Relaxed structures: CdZnTe2

In CdZnTe2, every Cd atom was replaced by Mg or Hg. Each began in the structure of CdZnTe2, and the atoms and the lattice relaxed within its symmetry.

HgZnTe2 (P3m1), held on the lattice of CdZnTe2, relaxed in PBE (VASP):
{"group": "P3m1", "cell": {"a": 4.509, "c": 7.458}, "sites": [["Hg", "1a", 0, 0, 0.007], ["Te", "1a", 0, 0, 0.3886], ["Te", "1b", "1/3", "2/3", 0.8567], ["Zn", "1b", "1/3", "2/3", 0.4977]]}
